Relaxed structures: Sc5BiSe4

Biaxial strain was applied to Sc5BiSe4 in the (001) plane. Positive strain is tensile. Indices refer to the conventional cell of the ordered crystal (Immm). The atoms and the rest of the lattice relaxed, so that the only stress is the imposed one.

Sc5BiSe4 (Immm), relaxed in PBEsol:
{"group": "Immm", "cell": {"a": 3.893, "b": 5.532, "c": 19.449}, "sites": [["Bi", "2a", 0, 0, 0], ["Sc", "2d", 0, 0.5, 0], ["Sc", "4j", 0, 0.5, 0.1983], ["Sc", "4j", 0, 0.5, 0.3882], ["Se", "4i", 0, 0, 0.2054], ["Se", "4i", 0, 0, 0.3996]]}

Sc5BiSe4 (Immm), -1% biaxial strain in the (001) plane, relaxed in r2SCAN:
{"group": "Immm", "cell": {"a": 3.904, "b": 5.544, "c": 19.831}, "sites": [["Bi", "2a", 0, 0, 0], ["Sc", "2d", 0, 0.5, 0], ["Sc", "4j", 0, 0.5, 0.1992], ["Sc", "4j", 0, 0.5, 0.3894], ["Se", "4i", 0, 0, 0.2045], ["Se", "4i", 0, 0, 0.3989]]}

Sc5BiSe4 (Immm), -1% biaxial strain in the (001) plane, relaxed in PBEsol:
{"group": "Immm", "cell": {"a": 3.854, "b": 5.477, "c": 19.607}, "sites": [["Bi", "2a", 0, 0, 0], ["Sc", "2d", 0, 0.5, 0], ["Sc", "4j", 0, 0.5, 0.1983], ["Sc", "4j", 0, 0.5, 0.3883], ["Se", "4i", 0, 0, 0.2053], ["Se", "4i", 0, 0, 0.3996]]}

Sc5BiSe4 (Immm), -0.5% biaxial strain in the (001) plane, relaxed in r2SCAN:
{"group": "Immm", "cell": {"a": 3.924, "b": 5.572, "c": 19.752}, "sites": [["Bi", "2a", 0, 0, 0], ["Sc", "2d", 0, 0.5, 0], ["Sc", "4j", 0, 0.5, 0.1992], ["Sc", "4j", 0, 0.5, 0.3893], ["Se", "4i", 0, 0, 0.2045], ["Se", "4i", 0, 0, 0.3989]]}

Sc5BiSe4 (Immm), -0.5% biaxial strain in the (001) plane, relaxed in PBEsol:
{"group": "Immm", "cell": {"a": 3.874, "b": 5.505, "c": 19.527}, "sites": [["Bi", "2a", 0, 0, 0], ["Sc", "2d", 0, 0.5, 0], ["Sc", "4j", 0, 0.5, 0.1983], ["Sc", "4j", 0, 0.5, 0.3882], ["Se", "4i", 0, 0, 0.2053], ["Se", "4i", 0, 0, 0.3996]]}

Sc5BiSe4 (Immm), +0.5% biaxial strain in the (001) plane, relaxed in r2SCAN:
{"group": "Immm", "cell": {"a": 3.963, "b": 5.628, "c": 19.601}, "sites": [["Bi", "2a", 0, 0, 0], ["Sc", "2d", 0, 0.5, 0], ["Sc", "4j", 0, 0.5, 0.1993], ["Sc", "4j", 0, 0.5, 0.3891], ["Se", "4i", 0, 0, 0.2046], ["Se", "4i", 0, 0, 0.3989]]}

Sc5BiSe4 (Immm), +0.5% biaxial strain in the (001) plane, relaxed in PBEsol:
{"group": "Immm", "cell": {"a": 3.913, "b": 5.56, "c": 19.371}, "sites": [["Bi", "2a", 0, 0, 0], ["Sc", "2d", 0, 0.5, 0], ["Sc", "4j", 0, 0.5, 0.1984], ["Sc", "4j", 0, 0.5, 0.3881], ["Se", "4i", 0, 0, 0.2054], ["Se", "4i", 0, 0, 0.3996]]}

Sc5BiSe4 (Immm), +1% biaxial strain in the (001) plane, relaxed in r2SCAN:
{"group": "Immm", "cell": {"a": 3.983, "b": 5.656, "c": 19.529}, "sites": [["Bi", "2a", 0, 0, 0], ["Sc", "2d", 0, 0.5, 0], ["Sc", "4j", 0, 0.5, 0.1993], ["Sc", "4j", 0, 0.5, 0.3891], ["Se", "4i", 0, 0, 0.2046], ["Se", "4i", 0, 0, 0.399]]}

Sc5BiSe4 (Immm), +1% biaxial strain in the (001) plane, relaxed in PBEsol:
{"group": "Immm", "cell": {"a": 3.932, "b": 5.588, "c": 19.297}, "sites": [["Bi", "2a", 0, 0, 0], ["Sc", "2d", 0, 0.5, 0], ["Sc", "4j", 0, 0.5, 0.1984], ["Sc", "4j", 0, 0.5, 0.388], ["Se", "4i", 0, 0, 0.2054], ["Se", "4i", 0, 0, 0.3997]]}

Sc5BiSe4 (Immm), +1% biaxial strain in the (001) plane, other dimensions held, relaxed in r2SCAN:
{"group": "Immm", "cell": {"a": 3.983, "b": 5.656, "c": 19.674}, "sites": [["Bi", "2a", 0, 0, 0], ["Sc", "2d", 0, 0.5, 0], ["Sc", "4j", 0, 0.5, 0.1994], ["Sc", "4j", 0, 0.5, 0.3892], ["Se", "4i", 0, 0, 0.2045], ["Se", "4i", 0, 0, 0.3988]]}

Sc5BiSe4 (Immm), +1% biaxial strain in the (001) plane, other dimensions held, relaxed in PBEsol:
{"group": "Immm", "cell": {"a": 3.932, "b": 5.588, "c": 19.448}, "sites": [["Bi", "2a", 0, 0, 0], ["Sc", "2d", 0, 0.5, 0], ["Sc", "4j", 0, 0.5, 0.1985], ["Sc", "4j", 0, 0.5, 0.3881], ["Se", "4i", 0, 0, 0.2053], ["Se", "4i", 0, 0, 0.3995]]}
